Computed properties of Ag6GaSb (P-6m2)

This crystal was derived from In6GaSb (P-6m2; itself made from In3Ge by substitution) by replacing In by Ag.

Method
We optimised the atoms and lattice with plane-wave PBE in VASP, keeping the symmetry. For comparison we relaxed it with the machine-learned potential PET-OMAD-S.

Computing times, on virtual CPUs of a shared Intel Xeon (Granite Rapids) server
Method | k-points | One run
PBE (VASP) | 7×7×7 | not given
r2SCAN+SOC (our DFT code) | 7×7×7 | 4.5 min on 2 CPUs
PET-OMAD-S | n/a | under 1 s on 1 CPU
One run is the wall time to compute the 8-atom cell from scratch, at fixed geometry with those k-points, plus any analysis of its bands, orbitals and charges, which differs between methods.

The density of states is a broadened average over interpolated bands, and can be 20% or more from the value at the Fermi level itself.

Structure
The crystal is hexagonal (P-6m2). Its primitive cell in POSCAR format:
Ag6GaSb
1.0
5.9929 0 0
-2.9964 5.19 0
0 0 4.8354
Ga Ag Sb
1 6 1
Direct
0.6667 0.3333 0
0.3372 0.1686 0.5
0.8314 0.1686 0.5
0.8314 0.6628 0.5
0.6761 0.838 0
0.162 0.838 0
0.162 0.3239 0
0.3333 0.6667 0.5

Properties
Property | Method and value
Formation energy (eV/atom) | PBE gives 0.015, PET-OMAD-S gives 0.011
Volume per atom (Å³) | PBE gives 18.80, PET-OMAD-S gives 17.52
Bulk modulus (GPa) | PET-OMAD-S gives 95
Density of states at E_F (states/eV per atom) | PBE gives 0.27

It has no band gap in PBE.

Stability
At 0 K, PET-OMAD-S finds a vibration that is very soft or unstable.